Relaxed structures: La5AgIn4

Films of La5AgIn4 were cut with (110) or (101) faces. Each has the bulk's composition, and bare surfaces. Indices refer to the conventional cell of the ordered crystal (P4/mmm). On the tetragonal axes of the simpler crystal in which Ag and In aren't told apart, (110) is of the type {110} and (101) is of the type {501}. The in-plane lattice was held at the bulk's, and all atoms relaxed.

La5AgIn4 (P4/mmm), relaxed in PBEsol:
{"group": "P4/mmm", "cell": {"a": 3.674, "c": 21.249}, "sites": [["Ag", "1d", 0.5, 0.5, 0.5], ["In", "2h", 0.5, 0.5, 0.1024], ["In", "2h", 0.5, 0.5, 0.308], ["La", "1a", 0, 0, 0], ["La", "2g", 0, 0, 0.2044], ["La", "2g", 0, 0, 0.4077]]}

The (110) surface of La5AgIn4 (P4/mmm), 10.4 Å film, relaxed in r2SCAN:
40
Lattice="21.261 0 0 0 5.3347 0 0 0 20.7943" pbc="T T F"
La 0 2.667 6.193
La 4.298 2.667 6.262
La 8.628 2.667 6.323
La 12.634 2.667 6.323
La 16.963 2.667 6.262
In 2.125 0 6.605
In 6.467 0 6.634
In 14.794 0 6.634
In 19.136 0 6.605
Ag 10.631 0 6.759
Ag 10.631 2.667 8.71
In 2.154 2.667 8.764
In 6.538 2.667 8.836
In 14.723 2.667 8.836
In 19.107 2.667 8.764
La 8.673 0 9.237
La 12.588 0 9.237
La 0 0 9.324
La 4.303 0 9.3
La 16.958 0 9.3
La 0 2.667 11.47
La 4.303 2.667 11.494
La 16.958 2.667 11.494
La 8.673 2.667 11.558
La 12.588 2.667 11.558
In 2.154 0 12.03
In 6.538 0 11.958
In 14.723 0 11.958
In 19.107 0 12.03
Ag 10.631 0 12.084
Ag 10.631 2.667 14.036
In 2.125 2.667 14.189
In 6.467 2.667 14.16
In 14.794 2.667 14.16
In 19.136 2.667 14.189
La 4.298 0 14.532
La 8.628 0 14.472
La 12.634 0 14.472
La 16.963 0 14.532
La 0 0 14.601

The (110) surface of La5AgIn4 (P4/mmm), 10.4 Å film, relaxed in PBEsol:
40
Lattice="21.2522 0 0 0 5.1953 0 0 0 20.7943" pbc="T T F"
La 0 2.598 6.307
La 4.323 2.598 6.365
La 8.655 2.598 6.383
La 12.597 2.598 6.383
La 16.929 2.598 6.365
In 2.143 0 6.723
In 19.109 0 6.723
In 6.491 0 6.751
Ag 10.626 0 6.834
In 14.761 0 6.751
Ag 10.626 2.598 8.719
In 2.163 2.598 8.802
In 19.089 2.598 8.802
In 6.547 2.598 8.859
In 14.706 2.598 8.859
La 4.317 0 9.343
La 8.683 0 9.299
La 12.569 0 9.299
La 16.936 0 9.343
La 0 0 9.359
La 0 2.598 11.436
La 4.317 2.598 11.451
La 8.683 2.598 11.496
La 12.569 2.598 11.496
La 16.936 2.598 11.451
In 6.547 0 11.936
In 14.706 0 11.936
In 2.163 0 11.992
In 19.089 0 11.992
Ag 10.626 0 12.075
In 6.491 2.598 14.043
Ag 10.626 2.598 13.96
In 14.761 2.598 14.043
In 2.143 2.598 14.071
In 19.109 2.598 14.071
La 4.323 0 14.429
La 8.655 0 14.411
La 12.597 0 14.411
La 16.929 0 14.429
La 0 0 14.487

The (101) surface of La5AgIn4 (P4/mmm), 10.9 Å film, relaxed in r2SCAN:
30
Lattice="21.5929 0 0 0 3.7722 0 0 0 23.1934" pbc="T T F"
In 1.129 1.886 6.389
In 6.205 1.886 6.938
La 12.899 0 7.034
La 16.472 0 7.308
La 20.459 0 7.839
La 3.573 0 7.887
Ag 10.941 1.886 8.578
La 8.336 0 8.837
In 14.496 1.886 9.185
In 18.148 1.886 9.499
In 1.048 1.886 9.615
In 5.587 1.886 9.973
La 12.091 0 10.813
La 3.047 0 11.624
La 16.038 0 11.57
La 20.339 0 11.597
Ag 9.542 1.886 11.597
La 6.994 0 12.381
In 13.498 1.886 13.221
In 18.037 1.886 13.578
In 0.937 1.886 13.694
In 4.589 1.886 14.009
La 10.749 0 14.356
Ag 8.144 1.886 14.616
La 15.512 0 15.307
La 20.219 0 15.354
La 2.613 0 15.885
La 6.186 0 16.16
In 12.879 1.886 16.255
In 17.956 1.886 16.804

The (101) surface of La5AgIn4 (P4/mmm), 10.9 Å film, relaxed in PBEsol:
30
Lattice="21.5673 0 0 0 3.6736 0 0 0 23.1934" pbc="T T F"
In 1.2 1.837 6.454
In 6.028 1.837 7.112
La 12.862 0 7.166
La 16.442 0 7.452
La 20.404 0 7.809
La 3.448 0 8.21
Ag 10.741 1.837 8.546
La 8.16 0 8.981
In 14.45 1.837 9.304
In 18.197 1.837 9.558
In 0.923 1.837 9.652
In 5.498 1.837 10.194
La 11.976 0 10.722
La 2.935 0 11.621
La 16.127 0 11.573
La 20.315 0 11.597
Ag 9.531 1.837 11.597
La 7.086 0 12.471
In 13.565 1.837 13
In 18.139 1.837 13.542
In 0.865 1.837 13.636
In 4.612 1.837 13.89
La 10.902 0 14.212
Ag 8.322 1.837 14.647
La 15.615 0 14.983
La 20.225 0 15.384
La 2.621 0 15.741
La 6.2 0 16.028
In 13.034 1.837 16.081
In 17.862 1.837 16.739
